Relaxed structures: Nb5Se4

One point defect at a time was put into Nb5Se4: Nb vacancy (7-fold site); Nb vacancy (12-fold site); Nb interstitial. The perfect cell has 27 atoms. Its lattice was held, and the atoms relaxed.

A neutral Nb vacancy (7-fold site) in Nb5Se4 (I4/m), 27-atom cell, relaxed in PBEsol (Quantum ESPRESSO):
26
Lattice="4.928 4.928 5.0975 -4.928 4.928 5.0975 4.928 -4.928 5.0975" pbc="T T T"
Se 2.822 -0.526 3.398
Se 0.556 2.746 3.398
Nb 1.947 1.245 5.132
Se 4.403 2.237 5.079
Se -2.284 4.306 5.073
Nb -1.207 1.873 5.175
Nb 3.721 -3.055 6.719
Se 2.644 -0.622 6.821
Se 0.584 2.803 6.803
Nb 3.014 3.672 6.809
Nb -2.981 6.173 6.762
Nb 6.172 3.005 6.882
Nb 7.918 -1.277 8.496
Nb 1.924 1.243 8.496
Nb -1.24 1.92 8.496
Se 4.34 2.091 8.496
Nb 4.92 4.932 8.496
Se 2.195 5.623 8.496
Nb 6.172 3.005 10.11
Se 7.067 0.565 10.189
Se 0.584 2.804 10.189
Nb 3.014 3.672 10.183
Se 4.403 2.237 11.912
Nb 4.926 4.916 11.917
Se 2.139 5.492 11.9
Nb 4.926 4.916 15.269
